Orthorhombic K2CrVF10 from first principles

The starting structure is that of RbCrF5 (Pmc21), with the Cr on one of its sites replaced by V, and Rb replaced by K.

Method
VASP relaxed the atoms and the lattice in PBE+U, with PBE PAW potentials (F, K_sv, V_pv, Cr_pv), a 520 eV cutoff, Gaussian smearing of 0.05 eV, U = 3.25 eV on V d, U = 3.7 eV on Cr d and 4×3×2 k-points along the computed cell's own vectors. r2SCAN was run once at that geometry, with no U, from the same starting spins. Its potential for Cr has the 3p shell in the core. The spins are collinear and spin–orbit coupling is left out, so no moment has an orbital part. An atom's moment is the part within a sphere round it, so the atoms' moments needn't add up to the cell's. In a test, such moments on V to Ni lay typically 0.2 to 0.4 μB from measured ordered moments. In a test, a search of spin orders like the one below ended with antiparallel spins for three in four known antiferromagnets, and with parallel ones for seven in eight ferromagnets.

Computing times, on virtual CPUs of a shared server
Method | k-points | Work | Runs | Total CPU time
PBE+U (VASP) | 4×3×2 | 1 cell of 28 atoms, relaxed | 6 | 12 h
r2SCAN (VASP) | 4×3×2 | 1 cell of 28 atoms, fixed geometry | 1 | 13 h
A total includes any relaxation, mostly from another method's geometry, and further runs for band edges, spin states, other properties or references, whose cells and meshes can differ.

The PBE+U formation energy is against the pure elements, each relaxed by the same method but with no U on V or Cr. It includes the fitted corrections of Wang et al. (2021) that the Materials Project uses: −0.462 eV for each F, −1.700 eV for each V and −1.999 eV for each Cr. In a test on known compounds, such values lay typically 0.05 eV per atom from measured enthalpies, and over 0.18 in one case of ten. It doesn't show whether the crystal is stable against other compounds.

Structure
The crystal is orthorhombic, Pmc21 (No. 26), with a = 5.672 Å, b = 7.668 Å, c = 10.126 Å. These and the sites are of the conventional cell, and the computed one has 28 atoms.

Element | Site | Position | Spin moment in PBE+U (μB) | Spin moment in r2SCAN (μB)
F | 4c | 0.2720, 0.4662, 0.4316 | 0.00 | 0.01
F | 4c | 0.2534, 0.6916, 0.2289 | 0.00 | 0.01
F | 4c | 0.2303, 0.0498, 0.2419 | 0.01 | 0.02
F | 2b | 1/2, 0.2260, 0.9387 | −0.02 | −0.02
F | 2b | 1/2, 0.4139, 0.2101 | −0.02 | −0.02
F | 2a | 0, 0.1425, 0.5620 | −0.03 | −0.03
F | 2a | 0, 0.1604, 0.9155 | −0.03 | −0.04
K | 2b | 1/2, 0.1303, 0.4681 | 0.00 | 0.00
K | 2a | 0, 0.3707, 0.1334 | 0.00 | 0.00
V | 2a | 0, 0.1203, 0.7405 | 0.99 | 0.90
Cr | 2b | 1/2, 0.5794, 0.3385 | 2.02 | 2.05

Results
Net spin moment of the 28-atom cell: PBE+U gives 6.00 μB, r2SCAN gives 6.00 μB
Formation energy: PBE+U gives −3.018 eV/atom
Volume: PBE+U gives 15.73 Å³ per atom

In PBE+U the state given has parallel spins, and a gap at the computed k-points. Its spins started with sizes of 3 μB on V and 4 μB on Cr. The crystal was first relaxed from a start with parallel spins, and two other patterns of signs were then tried at that geometry. The first state is the one given. The nearest other had antiparallel spins that cancel, and lay 193 meV per atom of Cr or V above it. An order that wasn't tried may lie lower. The relaxation kept the symmetry of the atoms and their starting spins. Any distortions of under 0.02 Å were then averaged out.